Relaxed structures: Rb2TeCl6

In Rb2TeCl6, every Cl atom was replaced by F, Br or I. Each began in the structure of Rb2TeCl6, and the atoms and the lattice relaxed within its symmetry.

Rb2TeCl6 (Fm-3m), relaxed in PBE (Quantum ESPRESSO):
{"group": "Fm-3m", "cell": {"a": 10.569}, "sites": [["Cl", "24e", 0, 0, 0.2436], ["Rb", "8c", 0.25, 0.25, 0.25], ["Te", "4a", 0, 0, 0]]}

Rb2TeCl6 (Fm-3m), relaxed in revPBE+D3(BJ) (VASP):
{"group": "Fm-3m", "cell": {"a": 10.325}, "sites": [["Cl", "24e", 0, 0, 0.2478], ["Rb", "8c", 0.25, 0.25, 0.25], ["Te", "4a", 0, 0, 0]]}

Rb2TeCl6 (Fm-3m), relaxed in TPSS (VASP):
{"group": "Fm-3m", "cell": {"a": 10.69}, "sites": [["Cl", "24e", 0, 0, 0.2397], ["Rb", "8c", 0.25, 0.25, 0.25], ["Te", "4a", 0, 0, 0]]}

Rb2TeCl6 (Fm-3m), relaxed in PBEsol (SIESTA):
{"group": "Fm-3m", "cell": {"a": 10.168}, "sites": [["Cl", "24e", 0, 0, 0.2523], ["Rb", "8c", 0.25, 0.25, 0.25], ["Te", "4a", 0, 0, 0]]}

Rb2TeF6 (Fm-3m), unstable to distortion according to a learned potential, relaxed in PBE (Quantum ESPRESSO):
{"group": "Fm-3m", "cell": {"a": 9.205}, "sites": [["F", "24e", 0, 0, 0.2299], ["Rb", "8c", 0.25, 0.25, 0.25], ["Te", "4a", 0, 0, 0]]}

Rb2TeF6 (Fm-3m), unstable to distortion according to a learned potential, relaxed in PBEsol (SIESTA):
{"group": "Fm-3m", "cell": {"a": 8.786}, "sites": [["F", "24e", 0, 0, 0.2394], ["Rb", "8c", 0.25, 0.25, 0.25], ["Te", "4a", 0, 0, 0]]}

Rb2TeBr6 (Fm-3m), relaxed in PBE (Quantum ESPRESSO):
{"group": "Fm-3m", "cell": {"a": 11.098}, "sites": [["Br", "24e", 0, 0, 0.2469], ["Rb", "8c", 0.25, 0.25, 0.25], ["Te", "4a", 0, 0, 0]]}

Rb2TeBr6 (Fm-3m), relaxed in PBEsol (SIESTA):
{"group": "Fm-3m", "cell": {"a": 10.68}, "sites": [["Br", "24e", 0, 0, 0.255], ["Rb", "8c", 0.25, 0.25, 0.25], ["Te", "4a", 0, 0, 0]]}

Rb2TeI6 (Fm-3m), unstable to distortion according to a learned potential, relaxed in PBE (Quantum ESPRESSO):
{"group": "Fm-3m", "cell": {"a": 11.922}, "sites": [["I", "24e", 0, 0, 0.249], ["Rb", "8c", 0.25, 0.25, 0.25], ["Te", "4a", 0, 0, 0]]}

Rb2TeI6 (Fm-3m), unstable to distortion according to a learned potential, relaxed in revPBE+D3(BJ) (VASP):
{"group": "Fm-3m", "cell": {"a": 11.594}, "sites": [["I", "24e", 0, 0, 0.254], ["Rb", "8c", 0.25, 0.25, 0.25], ["Te", "4a", 0, 0, 0]]}

Rb2TeI6 (Fm-3m), unstable to distortion according to a learned potential, relaxed in TPSS (VASP):
{"group": "Fm-3m", "cell": {"a": 11.967}, "sites": [["I", "24e", 0, 0, 0.2478], ["Rb", "8c", 0.25, 0.25, 0.25], ["Te", "4a", 0, 0, 0]]}

Rb2TeI6 (Fm-3m), unstable to distortion according to a learned potential, relaxed in PBEsol (SIESTA):
{"group": "Fm-3m", "cell": {"a": 11.509}, "sites": [["I", "24e", 0, 0, 0.2561], ["Rb", "8c", 0.25, 0.25, 0.25], ["Te", "4a", 0, 0, 0]]}

Rb2TeBr6 (Fm-3m), held on the lattice of Rb2TeCl6, relaxed in PBE (Quantum ESPRESSO):
{"group": "Fm-3m", "cell": {"a": 10.57}, "sites": [["Br", "24e", 0, 0, 0.2563], ["Rb", "8c", 0.25, 0.25, 0.25], ["Te", "4a", 0, 0, 0]]}

Rb2TeBr6 (Fm-3m), held on the lattice of Rb2TeCl6, relaxed in PBEsol (SIESTA):
{"group": "Fm-3m", "cell": {"a": 10.169}, "sites": [["Br", "24e", 0, 0, 0.2632], ["Rb", "8c", 0.25, 0.25, 0.25], ["Te", "4a", 0, 0, 0]]}
